Relaxed structures: Ga8N7P

One point defect at a time was put into Ga8N7P: Ga vacancy (site 2 of 6); Ga vacancy (site 3 of 6); Ga vacancy (site 5 of 6). The perfect cell has 32 atoms. Its lattice was held, and the atoms relaxed.

Ga8N7P (Cm), relaxed in r2SCAN:
{"group": "Cm", "cell": {"a": 10.671, "b": 6.526, "c": 7.776, "beta": 133.17}, "sites": [["Ga", "2a", 0.3302, 0.5, 0.6696], ["Ga", "2a", 0.3617, 0, 0.6961], ["Ga", "2a", 0.3953, 0.5, 0.3372], ["Ga", "2a", 0.4138, 0, 0.3302], ["Ga", "4b", 0.0789, 0.2676, 0.15], ["Ga", "4b", 0.1698, 0.2458, 0.833], ["N", "2a", 0.0168, 0, 0.6738], ["N", "2a", 0.0342, 0.5, 0.6719], ["N", "2a", 0.1034, 0.5, 0.3311], ["N", "4b", 0.2665, 0.2497, 0.1594], ["N", "4b", 0.3549, 0.2464, 0.8323], ["P", "2a", 0.1044, 0, 0.3407]]}

Ga8N7P (Cm), relaxed in PBEsol:
{"group": "Cm", "cell": {"a": 10.67, "b": 6.521, "c": 7.772, "beta": 133.18}, "sites": [["Ga", "2a", 0.3301, 0.5, 0.6695], ["Ga", "2a", 0.3624, 0, 0.6965], ["Ga", "2a", 0.3949, 0.5, 0.3372], ["Ga", "2a", 0.4136, 0, 0.3302], ["Ga", "4b", 0.0788, 0.2676, 0.1499], ["Ga", "4b", 0.1699, 0.2457, 0.8328], ["N", "2a", 0.0168, 0, 0.674], ["N", "2a", 0.0345, 0.5, 0.6719], ["N", "2a", 0.1033, 0.5, 0.3313], ["N", "4b", 0.2664, 0.2495, 0.1592], ["N", "4b", 0.3547, 0.2465, 0.832], ["P", "2a", 0.1045, 0, 0.3414]]}

Ga8N7P (Cm), relaxed in r2SCAN+D3(BJ):
{"group": "Cm", "cell": {"a": 10.638, "b": 6.504, "c": 7.751, "beta": 133.17}, "sites": [["Ga", "2a", 0.0862, 0.5, 0.6699], ["Ga", "2a", 0.1048, 0, 0.6627], ["Ga", "2a", 0.138, 0.5, 0.3038], ["Ga", "2a", 0.17, 0, 0.3304], ["Ga", "4b", 0.3302, 0.2543, 0.1671], ["Ga", "4b", 0.4211, 0.2324, 0.85], ["N", "2a", 0.3966, 0, 0.6688], ["N", "2a", 0.4656, 0, 0.3282], ["N", "2a", 0.4832, 0.5, 0.3261], ["N", "4b", 0.1452, 0.2536, 0.1678], ["N", "4b", 0.2335, 0.2505, 0.8407], ["P", "2a", 0.3956, 0.5, 0.659]]}

A neutral Ga vacancy (site 2 of 6) in Ga8N7P (Cm), 32-atom cell, spin-polarized, relaxed in r2SCAN:
31
Lattice="0 -6.526 0 0.0074 3.263 5.6709 -10.6711 0 -0.014" pbc="T T T"
N -8.608 -4.893 0.911
Ga -10.615 -4.725 0.863
Ga -10.63 -1.658 0.87
Ga -5.329 -1.704 0.853
N -8.641 -1.647 0.915
N -3.359 -1.516 0.955
N -3.536 -4.605 1.076
P -5.263 -4.097 1.41
Ga -8.312 -3.272 1.893
N -0.619 -3.185 1.913
N -6.036 -0.278 1.947
Ga -7.94 -0.022 1.9
P -0.816 0.091 1.932
Ga -3.099 0.158 1.943
Ga -2.62 -3.063 1.983
Ga -5.23 -3.363 3.762
N -8.704 -3.273 3.783
Ga -0.053 -3.203 3.836
Ga -5.424 -0.075 3.794
N -8.617 -0.004 3.808
N -3.217 -3.157 3.883
Ga -10.575 0.052 3.935
N -3.442 0.102 3.875
N -6.027 -1.773 4.45
Ga -7.902 -1.655 4.691
Ga -7.957 1.627 4.703
N -6.014 1.595 4.686
Ga -2.747 -1.489 4.797
N -0.693 -1.545 4.768
Ga -2.65 1.706 4.778
N -0.649 1.675 4.753

A neutral Ga vacancy (site 2 of 6) in Ga8N7P (Cm), 32-atom cell, spin-polarized, relaxed in PBEsol (doubtful):
31
Lattice="0 -6.5214 0 0.0081 3.2607 5.6678 -10.6697 0 -0.0153" pbc="T T T"
N -8.589 -4.86 0.922
Ga -10.601 -4.714 0.865
Ga -10.629 -1.654 0.868
Ga -5.363 -1.709 0.872
N -8.638 -1.613 0.918
N -3.377 -1.547 0.956
N -3.539 -4.631 1.057
P -5.28 -4.218 1.354
Ga -8.283 -3.23 1.901
N -0.623 -3.182 1.913
N -6.002 -0.19 1.919
Ga -7.93 0.006 1.903
Ga -3.108 0.132 1.937
P -0.825 0.094 1.927
Ga -2.626 -3.086 1.975
Ga -5.248 -3.363 3.747
N -8.696 -3.25 3.79
Ga -0.05 -3.199 3.833
Ga -5.424 -0.069 3.796
N -8.613 0.006 3.806
N -3.229 -3.173 3.867
Ga -10.573 0.05 3.929
N -3.439 0.09 3.87
N -5.999 -1.762 4.509
Ga -7.889 -1.638 4.699
Ga -7.958 1.639 4.702
N -6.019 1.597 4.689
N -0.651 1.672 4.749
Ga -2.743 -1.506 4.786
N -0.689 -1.548 4.767
Ga -2.658 1.69 4.772

A neutral Ga vacancy (site 2 of 6) in Ga8N7P (Cm), 32-atom cell, spin-polarized, relaxed in r2SCAN+D3(BJ):
31
Lattice="0 -6.5043 0 0.0077 3.2522 5.6529 -10.6377 0 -0.0145" pbc="T T T"
N -8.581 -4.877 0.906
Ga -10.579 -4.71 0.86
Ga -10.594 -1.653 0.868
Ga -5.316 -1.696 0.852
N -8.61 -1.64 0.913
N -3.351 -1.515 0.952
N -3.534 -4.593 1.07
P -5.258 -4.087 1.407
Ga -8.269 -3.262 1.885
N -0.619 -3.175 1.907
N -6.01 -0.262 1.937
Ga -7.914 -0.018 1.893
P -0.819 0.09 1.924
Ga -3.097 0.157 1.935
Ga -2.612 -3.056 1.976
Ga -5.213 -3.352 3.75
N -8.675 -3.261 3.769
Ga -0.052 -3.192 3.823
Ga -5.407 -0.073 3.784
N -8.589 -0.004 3.794
N -3.207 -3.149 3.87
Ga -10.542 0.051 3.92
N -3.43 0.101 3.864
N -6.004 -1.767 4.442
Ga -7.876 -1.651 4.676
Ga -7.933 1.623 4.687
N -5.996 1.591 4.672
N -0.645 1.669 4.738
Ga -2.74 -1.486 4.783
N -0.692 -1.542 4.753
Ga -2.64 1.698 4.763

A neutral Ga vacancy (site 3 of 6) in Ga8N7P (Cm), 32-atom cell, spin-polarized, relaxed in r2SCAN:
31
Lattice="0 -6.526 0 0.0074 3.263 5.6709 -10.6711 0 -0.014" pbc="T T T"
Ga -5.23 -5.057 0.866
N -8.625 -4.917 0.901
N -8.625 -1.609 0.901
Ga -5.23 -1.469 0.866
N -3.234 -5.075 1.008
Ga -10.607 -5.027 0.951
Ga -10.607 -1.499 0.951
N -3.234 -1.451 1.008
Ga -8.215 -3.263 1.868
P -5.953 -3.263 1.887
Ga -2.547 -3.263 1.936
N -0.589 -3.263 1.877
Ga -7.962 0 1.871
N -5.962 0 1.887
P -2.573 0 1.901
Ga -10.529 0 3.668
N -3.319 0 3.671
Ga -10.634 -3.263 3.776
N -8.665 -3.263 3.793
N -3.182 -3.263 3.813
N -8.496 0 3.786
Ga -5.332 0 3.771
Ga -5.16 -3.263 3.93
N -5.903 -1.653 4.724
Ga -7.934 -1.647 4.716
Ga -2.516 -1.643 4.7
N -0.579 -1.612 4.711
Ga -7.934 1.647 4.716
Ga -2.516 1.643 4.7
N -0.579 1.612 4.711
N -5.903 1.653 4.724

A neutral Ga vacancy (site 3 of 6) in Ga8N7P (Cm), 32-atom cell, spin-polarized, relaxed in PBEsol:
31
Lattice="0 -6.5214 0 0.0081 3.2607 5.6678 -10.6697 0 -0.0153" pbc="T T T"
Ga -5.222 -5.054 0.862
N -8.631 -4.917 0.899
N -8.631 -1.605 0.899
Ga -5.222 -1.468 0.862
N -3.226 -5.069 1.004
Ga -10.615 -5.015 0.956
Ga -10.615 -1.507 0.956
N -3.226 -1.453 1.004
Ga -8.221 -3.261 1.866
P -5.958 -3.261 1.883
Ga -2.556 -3.261 1.93
N -0.591 -3.261 1.881
Ga -7.96 0 1.868
N -5.962 0 1.885
P -2.55 0 1.902
Ga -10.529 0 3.671
N -3.307 0 3.657
Ga -10.634 -3.261 3.777
N -8.663 -3.261 3.792
N -3.183 -3.261 3.81
N -8.499 0 3.782
Ga -5.324 0 3.765
Ga -5.158 -3.261 3.926
Ga -7.931 -1.646 4.713
N -5.903 -1.649 4.718
Ga -2.517 -1.64 4.697
N -0.578 -1.61 4.712
Ga -7.931 1.646 4.713
N -5.903 1.649 4.718
Ga -2.517 1.64 4.697
N -0.578 1.61 4.712

A neutral Ga vacancy (site 3 of 6) in Ga8N7P (Cm), 32-atom cell, spin-polarized, relaxed in r2SCAN+D3(BJ):
31
Lattice="0 -6.5043 0 0.0077 3.2522 5.6529 -10.6377 0 -0.0145" pbc="T T T"
Ga -10.576 -5.018 0.948
Ga -5.211 -5.039 0.863
N -8.6 -4.903 0.898
N -8.6 -1.601 0.898
Ga -10.576 -1.486 0.948
Ga -5.211 -1.465 0.863
N -3.22 -5.057 1.005
N -3.22 -1.448 1.005
Ga -8.195 -3.252 1.861
P -5.938 -3.252 1.881
Ga -2.541 -3.252 1.926
N -0.586 -3.252 1.868
Ga -7.936 0 1.865
N -5.942 0 1.882
P -2.56 0 1.897
Ga -10.497 0 3.654
N -3.308 0 3.658
Ga -10.603 -3.252 3.762
N -8.638 -3.252 3.782
N -3.171 -3.252 3.8
N -8.468 0 3.775
Ga -5.316 0 3.759
Ga -5.142 -3.252 3.917
Ga -7.908 -1.642 4.702
N -5.884 -1.647 4.709
Ga -2.509 -1.635 4.685
N -0.577 -1.605 4.695
Ga -7.908 1.642 4.702
N -5.884 1.647 4.709
Ga -2.509 1.635 4.685
N -0.577 1.605 4.695

A neutral Ga vacancy (site 5 of 6) in Ga8N7P (Cm), 32-atom cell, spin-polarized, relaxed in r2SCAN:
31
Lattice="0 -6.526 0 0.0074 3.263 5.6709 -10.6711 0 -0.014" pbc="T T T"
Ga -5.244 -4.99 0.819
Ga -0.002 -4.759 0.829
N -8.793 -4.684 0.771
N -8.793 -1.842 0.771
Ga -0.002 -1.767 0.829
Ga -5.244 -1.536 0.819
N -3.296 -4.842 0.877
N -3.296 -1.684 0.877
Ga -8.274 -3.263 1.939
P -6.064 -3.263 1.921
Ga -2.678 -3.263 1.872
N -0.695 -3.263 1.903
N -5.424 0 1.887
Ga -3.13 0 1.921
P -0.78 0 1.925
N -8.751 -3.263 3.827
N -3.232 -3.263 3.81
Ga -0.051 -3.263 3.802
Ga -5.35 0 3.799
Ga -5.173 -3.263 3.941
Ga -10.52 0 3.93
N -3.371 0 3.879
N -8.63 0 4.058
Ga -7.955 -1.679 4.719
N -5.983 -1.656 4.707
Ga -2.623 -1.597 4.717
N -0.672 -1.619 4.692
Ga -2.623 1.597 4.717
N -0.672 1.619 4.692
Ga -7.955 1.679 4.719
N -5.983 1.656 4.707

A neutral Ga vacancy (site 5 of 6) in Ga8N7P (Cm), 32-atom cell, spin-polarized, relaxed in PBEsol:
31
Lattice="0 -6.5214 0 0.0081 3.2607 5.6678 -10.6697 0 -0.0153" pbc="T T T"
Ga -5.243 -4.975 0.815
Ga 0.001 -4.754 0.826
N -8.799 -4.69 0.774
N -8.799 -1.831 0.774
Ga 0.001 -1.768 0.826
Ga -5.243 -1.547 0.815
N -3.286 -4.833 0.874
N -3.286 -1.688 0.874
Ga -8.281 -3.261 1.932
P -6.071 -3.261 1.922
Ga -2.675 -3.261 1.872
N -0.692 -3.261 1.903
N -5.372 0 1.885
Ga -3.176 0 1.92
P -0.804 0 1.924
N -8.748 -3.261 3.825
N -3.229 -3.261 3.808
Ga -0.046 -3.261 3.797
Ga -5.352 0 3.804
Ga -5.171 -3.261 3.938
Ga -10.51 0 3.925
N -3.366 0 3.885
N -8.631 0 4.057
Ga -7.956 -1.68 4.72
N -5.985 -1.655 4.701
Ga -2.618 -1.598 4.714
N -0.668 -1.618 4.683
Ga -2.618 1.598 4.714
N -0.668 1.618 4.683
Ga -7.956 1.68 4.72
N -5.985 1.655 4.701

A neutral Ga vacancy (site 5 of 6) in Ga8N7P (Cm), 32-atom cell, spin-polarized, relaxed in r2SCAN+D3(BJ):
31
Lattice="0 -6.5043 0 0.0077 3.2522 5.6529 -10.6377 0 -0.0145" pbc="T T T"
Ga -5.231 -4.974 0.815
N -8.761 -4.675 0.772
Ga 0 -4.743 0.827
N -8.761 -1.829 0.772
Ga 0 -1.761 0.827
Ga -5.231 -1.53 0.815
N -3.286 -4.827 0.876
N -3.286 -1.677 0.876
Ga -8.248 -3.252 1.934
P -6.045 -3.252 1.915
Ga -2.669 -3.252 1.867
N -0.692 -3.252 1.897
N -5.432 0 1.88
Ga -3.114 0 1.916
P -0.777 0 1.92
N -8.724 -3.252 3.816
N -3.218 -3.252 3.798
Ga -0.052 -3.252 3.79
Ga -5.34 0 3.783
Ga -5.153 -3.252 3.927
Ga -10.481 0 3.917
N -3.364 0 3.866
N -8.596 0 4.04
Ga -7.927 -1.676 4.704
N -5.963 -1.651 4.689
Ga -2.615 -1.591 4.702
N -0.669 -1.612 4.676
Ga -2.615 1.591 4.702
N -0.669 1.612 4.676
Ga -7.927 1.676 4.704
N -5.963 1.651 4.689
